Orthorhombic Mn2NbGe from first principles

Mn2NbGe was derived from Mo3Ge (Pm-3n) by replacing Mo by Mn, then replacing 33.3% of the Mn by Nb in an ordered pattern.

How was it computed?
PBEsol: plane-wave DFT, gave the structure
PET-OMat-S: machine-learned potential, relaxed for itself
r2SCAN: meta-GGA DFT, relaxed for itself

Computing times, on virtual CPUs of a shared AMD EPYC server
Method | k-points | One run
PBEsol | 8×8×8 | 69 s on 1 CPU
r2SCAN | 8×8×8 | 61 s on 1 CPU
PET-OMat-S | n/a | under 1 s on 1 CPU
One run is the wall time to compute the 8-atom cell from scratch, at fixed geometry with those k-points, plus any analysis of its bands, orbitals and charges, which differs between methods.

The properties listed below are for a state with no moment on Mn. The formation energy's elemental references include antiferromagnetic fcc Mn. The density of states is a broadened average over interpolated bands, and can be 20% or more from the value at the Fermi level itself. A review of the runs doubts the bulk modulus, shear modulus, volume per atom, density of states and formation energy from r2SCAN, as a missing or small moment may come from starting with too little spin, or none.

Where are the atoms?
{"space_group": "Ama2 (No. 40)", "abc_angstrom": [4.713, 6.59, 6.642], "angles": [90, 90, 90], "sites": [["Ge", "4b", 0.75, 0.2246, 0.2565], ["Nb", "4b", 0.25, 0.3688, 0.3675], ["Mn", "4b", 0.25, 0.1252, 0.1126], ["Mn", "4a", 0, 0, 0.5134]]}

What does the calculation predict?
Property | Method and value
Formation energy (eV/atom) | PBEsol gives −0.186, PET-OMat-S gives −0.131, r2SCAN gives 0.091
Volume per atom (Å³) | PBEsol gives 12.89, PET-OMat-S gives 13.76, r2SCAN gives 13.08
Bulk modulus (GPa) | PBEsol gives 231, PET-OMat-S gives 118, r2SCAN gives 226
Density of states within 0.4 eV of E_F (states/eV per atom) | PBEsol gives 0.93, r2SCAN gives 0.82
Shear modulus (GPa) | PBEsol gives 97, PET-OMat-S gives 56, r2SCAN gives 98

It has no band gap in PBEsol, and the states at the Fermi level are mainly Mn d.

What is known of its stability?
At 0 K, PBEsol finds no imaginary vibration at the zone centre. Its PBEsol energy of mixing from Mn3Ge and Nb3Ge in the Pm-3n structure is −16 meV/atom.